Crystal record: NiGe3S4 (Pmmm)

NiGe3S4 was modelled from SnGe3Te4 (Pmmm; itself made from GeTe by substitution) by replacing Te by S, then replacing Sn by Ni.

We optimised the atoms and lattice with plane-wave PBEsol in VASP, keeping the symmetry. We then ran MS2 (VASP) on the result. For comparison we relaxed it with the machine-learned potential MACE-MPA-0.

Computing times, on virtual CPUs of a shared Intel Xeon server
Method | k-points | One run
PBEsol (VASP) | 9×7×5 | 4.5 min on 2 CPUs
MS2 (VASP) | 9×7×5 | 39 min on 6 CPUs
MACE-MPA-0 | n/a | under 1 s on 1 CPU
One run is the wall time to compute the 8-atom cell from scratch, at fixed geometry with those k-points, plus any analysis of its bands, orbitals and charges, which differs between methods.

A machine-learned potential finds that this structure, once disturbed, distorts and gains at least 5 meV per atom. The formation energy's elemental references include the S8 molecule. The spins were started parallel, and another order may lie lower.

Method | Formation energy (eV/atom) | Spin moment per atom (μB) | Volume per atom (Å³) | Bulk modulus (GPa)
PBEsol | −0.221 | 0.01 | 16.86 | n/a
MACE-MPA-0 | −0.151 | n/a | 18.38 | 78
MS2 | n/a | 0.22 | n/a | n/a

It has no band gap in PBEsol, and the states at the Fermi level are mainly Ni d and S p. Local-orbital PBEsol in the program CP2K has no result, as it failed a test of convergence.

At 0 K, MACE-MPA-0 finds it unstable, with imaginary vibration at the zone centre (down to 136i cm⁻¹).

The crystal is orthorhombic (Pmmm). Its primitive cell in JSON:
{"lattice_angstrom": [[3.6123, 0.0, 0.0], [0.0, 5.1492, 0.0], [0.0, 0.0, 7.2503]], "species": ["Ge", "Ge", "Ge", "Ni", "S", "S", "S", "S"], "fractional": [[0.0, 0.0, 0.0], [0.5, 0.5, 0.2565], [0.5, 0.5, 0.7435], [0.0, 0.0, 0.5], [0.0, 0.5, 0.5], [0.5, 0.0, 0.7195], [0.0, 0.5, 0.0], [0.5, 0.0, 0.2805]]}